Relaxed structures: Mn2SbPSe6

Sheets with different numbers of (0001) layers were taken from layered Mn2SbPSe6, stacked as in the bulk. Indices refer to the conventional cell of the ordered crystal (R3). Each sheet stands free in vacuum, and its atoms and in-plane lattice relaxed.

A sheet of Mn2SbPSe6 (R3), 1 layer, spin-polarized, relaxed in rVV10:
10
Lattice="6.5503 0 0 -3.2752 5.6727 0 0 0 16.7489" pbc="T T F"
Sb 0 3.782 6.617
Se 4.622 0.441 7.099
Se 1.346 1.45 7.099
Se 3.857 3.782 7.099
Mn 0 0 8.704
Mn 3.275 1.891 8.704
P 0 3.782 9.359
Se -1.054 1.956 10.239
Se 2.109 3.782 10.239
Se -1.054 5.608 10.239

A sheet of Mn2SbPSe6 (R3), 2 layers, spin-polarized, relaxed in rVV10:
20
Lattice="6.5511 0 0 -3.2755 5.6734 0 0 0 23.2678" pbc="T T F"
Sb 0 3.782 6.553
Se 4.613 0.427 7.074
Se 1.338 1.465 7.074
Se 3.875 3.782 7.074
Mn 0 0 8.653
Mn 3.276 1.891 8.689
P 0 3.782 9.349
Se -1.042 1.931 10.224
Se 2.124 3.805 10.224
Se -1.082 5.61 10.224
Sb 0 0 13.1
Se 3.862 0.006 13.666
Se 1.35 2.326 13.666
Se 4.615 3.341 13.666
Mn 3.276 1.891 15.255
Mn 0 3.782 15.268
P 0 0 15.879
Se 2.111 0.012 16.782
Se 5.485 1.822 16.782
Se 2.231 3.839 16.782
